Relaxed structures: U2O2Cl5

In U2O2Cl5, a fraction x of the U atoms was replaced by Y. Every composition used one cell of 9 atoms with 2 of these sites, and the atoms and the lattice relaxed.

U2O2Cl5 (Cmmm), spin-polarized, relaxed in PBEsol (VASP):
{"group": "Cmmm", "cell": {"a": 8.301, "b": 13.668, "c": 4.095}, "sites": [["Cl", "2a", 0, 0, 0], ["Cl", "8p", 0.1885, 0.3606, 0], ["O", "4j", 0, 0.1989, 0.5], ["U", "4i", 0, 0.1987, 0]]}

U2O2Cl5 (Cmmm), spin-polarized, relaxed in r2SCAN (our DFT code):
{"group": "Cmmm", "cell": {"a": 8.462, "b": 13.926, "c": 4.097}, "sites": [["Cl", "2a", 0, 0, 0], ["Cl", "8p", 0.1893, 0.3592, 0], ["O", "4j", 0, 0.1976, 0.5], ["U", "4i", 0, 0.1972, 0]]}

U2O2Cl5 (Cmmm), spin-polarized, relaxed in rMS-RPBEl (VASP):
{"group": "Cmmm", "cell": {"a": 8.488, "b": 14.066, "c": 4.118}, "sites": [["Cl", "2a", 0, 0, 0], ["Cl", "8p", 0.1889, 0.3572, 0], ["O", "4j", 0, 0.1978, 0.5], ["U", "4i", 0, 0.1977, 0]]}

Y2O2Cl5 (Cmmm), unstable to distortion according to a learned potential, relaxed in r2SCAN (our DFT code):
{"group": "Cmmm", "cell": {"a": 8.408, "b": 13.741, "c": 4.136}, "sites": [["Cl", "2a", 0, 0, 0], ["Cl", "8p", 0.2051, 0.3702, 0], ["O", "4j", 0, 0.2443, 0.5], ["Y", "4i", 0, 0.2059, 0]]}

Y2O2Cl5 (Cmmm), unstable to distortion according to a learned potential, relaxed in rMS-RPBEl (VASP):
{"group": "Cmmm", "cell": {"a": 8.596, "b": 14.17, "c": 4.24}, "sites": [["Cl", "2a", 0, 0, 0], ["Cl", "8p", 0.208, 0.3652, 0], ["O", "4j", 0, 0.237, 0.5], ["Y", "4i", 0, 0.2053, 0]]}
